Relaxed structures: K2YSbTe4

One point defect at a time was put into K2YSbTe4: Y vacancy; Sb-on-Y antisite; Y-on-Sb antisite. The perfect cell has 32 atoms. Its lattice was held, and the atoms relaxed.

K2YSbTe4 (P2/m), relaxed in r2SCAN+rVV10:
{"group": "P2/m", "cell": {"a": 7.78, "b": 4.457, "c": 8.488, "beta": 107.53}, "sites": [["K", "1a", 0, 0, 0], ["K", "1e", 0.5, 0.5, 0], ["Sb", "1g", 0.5, 0, 0.5], ["Te", "2m", 0.2379, 0, 0.7101], ["Te", "2n", 0.2638, 0.5, 0.2906], ["Y", "1f", 0, 0.5, 0.5]]}

A neutral Y vacancy in K2YSbTe4 (P2/m), 32-atom cell, spin-polarized, relaxed in r2SCAN:
{"group": "C2/m", "cell": {"a": 15.657, "b": 17.96, "c": 9.71, "beta": 122.77}, "sites": [["K", "2a", 0, 0, 0], ["K", "2b", 0, 0.5, 0], ["K", "4g", 0, 0.2552, 0], ["K", "8j", 0.2456, 0.123, 0], ["Sb", "8j", 0.2406, 0.1218, 0.504], ["Te", "4i", 0.2347, 0, 0.701], ["Te", "4i", 0.237, 0.5, 0.7036], ["Te", "8j", 0.0119, 0.3763, 0.2912], ["Te", "8j", 0.0197, 0.1294, 0.2937], ["Te", "8j", 0.2343, 0.2453, 0.7104], ["Y", "2d", 0, 0.5, 0.5], ["Y", "4h", 0, 0.2505, 0.5]]}

A neutral Y vacancy in K2YSbTe4 (P2/m), 32-atom cell, spin-polarized, relaxed in PBEsol:
{"group": "C2/m", "cell": {"a": 15.458, "b": 17.7, "c": 9.611, "beta": 122.71}, "sites": [["K", "2a", 0, 0, 0], ["K", "2b", 0, 0.5, 0], ["K", "4g", 0, 0.2515, 0], ["K", "8j", 0.2493, 0.3759, 0.9985], ["Sb", "8j", 0.2391, 0.1229, 0.4962], ["Te", "4i", 0.2243, 0, 0.6932], ["Te", "4i", 0.2375, 0.5, 0.7068], ["Te", "8j", 0.0138, 0.1271, 0.294], ["Te", "8j", 0.0174, 0.3764, 0.2948], ["Te", "8j", 0.2347, 0.2484, 0.7075], ["Y", "2d", 0, 0.5, 0.5], ["Y", "4h", 0, 0.2514, 0.5]]}

A neutral Y vacancy in K2YSbTe4 (P2/m), 32-atom cell, spin-polarized, relaxed in r2SCAN+rVV10:
{"group": "C2/m", "cell": {"a": 15.561, "b": 17.827, "c": 9.633, "beta": 122.84}, "sites": [["K", "2a", 0, 0, 0], ["K", "2b", 0, 0.5, 0], ["K", "4g", 0, 0.2531, 0], ["K", "8j", 0.2469, 0.1232, 0.0001], ["Sb", "8j", 0.2409, 0.1218, 0.5036], ["Te", "4i", 0.2337, 0, 0.7032], ["Te", "4i", 0.2377, 0.5, 0.7059], ["Te", "8j", 0.013, 0.3759, 0.2903], ["Te", "8j", 0.0176, 0.127, 0.2939], ["Te", "8j", 0.2354, 0.2467, 0.7114], ["Y", "2d", 0, 0.5, 0.5], ["Y", "4h", 0, 0.2502, 0.5]]}

A neutral Sb-on-Y antisite in K2YSbTe4 (P2/m), 32-atom cell, relaxed in r2SCAN:
{"group": "C2/m", "cell": {"a": 15.657, "b": 17.96, "c": 9.71, "beta": 122.77}, "sites": [["K", "2a", 0, 0, 0], ["K", "2b", 0, 0.5, 0], ["K", "4g", 0, 0.2509, 0], ["K", "8j", 0.2497, 0.3749, 0.999], ["Sb", "2c", 0, 0, 0.5], ["Sb", "8j", 0.2484, 0.1248, 0.4996], ["Te", "4i", 0.2351, 0, 0.7076], ["Te", "4i", 0.2362, 0.5, 0.707], ["Te", "8j", 0.014, 0.1254, 0.2937], ["Te", "8j", 0.0144, 0.3756, 0.2909], ["Te", "8j", 0.2361, 0.2501, 0.7078], ["Y", "2d", 0, 0.5, 0.5], ["Y", "4h", 0, 0.2517, 0.5]]}

A neutral Sb-on-Y antisite in K2YSbTe4 (P2/m), 32-atom cell, relaxed in PBEsol:
{"group": "C2/m", "cell": {"a": 15.458, "b": 17.7, "c": 9.611, "beta": 122.71}, "sites": [["K", "2a", 0, 0, 0], ["K", "2b", 0, 0.5, 0], ["K", "4g", 0, 0.2508, 0], ["K", "8j", 0.2493, 0.3748, 0.9986], ["Sb", "2c", 0, 0, 0.5], ["Sb", "8j", 0.2482, 0.1248, 0.4994], ["Te", "4i", 0.2352, 0, 0.7079], ["Te", "4i", 0.2361, 0.5, 0.7071], ["Te", "8j", 0.0136, 0.1256, 0.2938], ["Te", "8j", 0.0149, 0.3758, 0.2909], ["Te", "8j", 0.2361, 0.2502, 0.7078], ["Y", "2d", 0, 0.5, 0.5], ["Y", "4h", 0, 0.2522, 0.5]]}

A neutral Sb-on-Y antisite in K2YSbTe4 (P2/m), 32-atom cell, relaxed in r2SCAN+rVV10:
{"group": "C2/m", "cell": {"a": 15.561, "b": 17.827, "c": 9.633, "beta": 122.84}, "sites": [["K", "2a", 0, 0, 0], ["K", "2b", 0, 0.5, 0], ["K", "4g", 0, 0.2506, 0], ["K", "8j", 0.2495, 0.3749, 0.9989], ["Sb", "2c", 0, 0, 0.5], ["Sb", "8j", 0.2483, 0.1247, 0.4996], ["Te", "4i", 0.2358, 0, 0.7097], ["Te", "4i", 0.2369, 0.5, 0.7091], ["Te", "8j", 0.0133, 0.1253, 0.2916], ["Te", "8j", 0.0141, 0.3756, 0.289], ["Te", "8j", 0.2369, 0.2501, 0.7098], ["Y", "2d", 0, 0.5, 0.5], ["Y", "4h", 0, 0.2517, 0.5]]}

A neutral Y-on-Sb antisite in K2YSbTe4 (P2/m), 32-atom cell, relaxed in r2SCAN:
{"group": "C2/m", "cell": {"a": 15.657, "b": 17.96, "c": 9.71, "beta": 122.77}, "sites": [["K", "2a", 0, 0, 0], ["K", "2b", 0, 0.5, 0], ["K", "4g", 0, 0.249, 0], ["K", "8j", 0.2497, 0.3749, 0.9998], ["Sb", "2d", 0, 0.5, 0.5], ["Sb", "4h", 0, 0.2515, 0.5], ["Te", "4i", 0.2356, 0.5, 0.7078], ["Te", "4i", 0.2371, 0, 0.7109], ["Te", "8j", 0.0131, 0.1254, 0.2912], ["Te", "8j", 0.0148, 0.3751, 0.2937], ["Te", "8j", 0.2354, 0.2502, 0.7075], ["Y", "2c", 0, 0, 0.5], ["Y", "8j", 0.2488, 0.1248, 0.4994]]}

A neutral Y-on-Sb antisite in K2YSbTe4 (P2/m), 32-atom cell, relaxed in PBEsol:
{"group": "C2/m", "cell": {"a": 15.458, "b": 17.7, "c": 9.611, "beta": 122.71}, "sites": [["K", "2a", 0, 0, 0], ["K", "2b", 0, 0.5, 0], ["K", "4g", 0, 0.2491, 0], ["K", "8j", 0.2495, 0.3748, 0.9996], ["Sb", "2d", 0, 0.5, 0.5], ["Sb", "4h", 0, 0.2515, 0.5], ["Te", "4i", 0.2356, 0.5, 0.7079], ["Te", "4i", 0.2371, 0, 0.7115], ["Te", "8j", 0.0127, 0.1255, 0.2909], ["Te", "8j", 0.0152, 0.3752, 0.2939], ["Te", "8j", 0.2354, 0.2503, 0.7074], ["Y", "2c", 0, 0, 0.5], ["Y", "8j", 0.2483, 0.1247, 0.4993]]}

A neutral Y-on-Sb antisite in K2YSbTe4 (P2/m), 32-atom cell, relaxed in r2SCAN+rVV10:
{"group": "C2/m", "cell": {"a": 15.561, "b": 17.827, "c": 9.633, "beta": 122.84}, "sites": [["K", "2a", 0, 0, 0], ["K", "2b", 0, 0.5, 0], ["K", "4g", 0, 0.2493, 0], ["K", "8j", 0.2497, 0.3748, 0.9997], ["Sb", "2d", 0, 0.5, 0.5], ["Sb", "4h", 0, 0.2515, 0.5], ["Te", "4i", 0.2362, 0.5, 0.7099], ["Te", "4i", 0.2377, 0, 0.713], ["Te", "8j", 0.0124, 0.1255, 0.2891], ["Te", "8j", 0.0141, 0.3752, 0.2916], ["Te", "8j", 0.236, 0.2502, 0.7095], ["Y", "2c", 0, 0, 0.5], ["Y", "8j", 0.2487, 0.1248, 0.4994]]}
